Sr2Pd3Pt (R-3m)

This crystal was built from SrRh2 (Fd-3m) by replacing Rh by Pt, then replacing 75% of the Pt by Pd in an ordered pattern.

Method
We optimised the atoms and lattice with plane-wave r2SCAN in VASP, keeping the symmetry. We then ran AM05 (VASP) on the result. For comparison we relaxed it with PBEsol (GPAW) and the machine-learned potential PET-OMat-S.

Computing times, on virtual CPUs of a shared Intel Xeon server
Method | k-points | One run
r2SCAN (VASP) | 8×8×8 | not given
r2SCAN (GPAW) | 8×8×8 | 2.6 min on 8 CPUs
PBEsol (GPAW) | 8×8×8 | 2.1 min on 2 CPUs
AM05 (VASP) | 8×8×8 | not given
r2SCAN+rVV10 (VASP) | 8×8×8 | not given
PET-OMat-S | n/a | under 1 s on 1 CPU
One run is the wall time to compute the 6-atom cell from scratch, at fixed geometry with those k-points, plus any analysis of its bands, orbitals and charges, which differs between methods.

The density of states is a broadened average over interpolated bands, and can be 20% or more from the value at the Fermi level itself.

Structure
Trigonal, R-3m (No. 166, hexagonal axes), with a = 5.562 Å, c = 13.567 Å
Sr 6c (0, 0, 0.1259)
Pd 9e (0, 1/2, 0)
Pt 3b (0, 0, 1/2)

Stability
At 0 K, PET-OMat-S finds no imaginary vibration in a supercell of 48 atoms. Its r2SCAN energy of mixing from SrPt2 and SrPd2 in the Fd-3m structure is −8 meV/atom.

Properties
Property | Method and value
Formation energy (eV/atom) | r2SCAN gives −0.744, PBEsol gives −0.669, PET-OMat-S gives −0.699
Volume per atom (Å³) | r2SCAN gives 20.19, PBEsol gives 19.61, PET-OMat-S gives 20.70
Bulk modulus (GPa) | PET-OMat-S gives 87
Density of states within 0.4 eV of E_F (states/eV per atom) | r2SCAN gives 0.44, PBEsol gives 0.49, AM05 gives 0.50

It has no band gap in r2SCAN, and the states at the Fermi level are mainly Pd d and Pt d.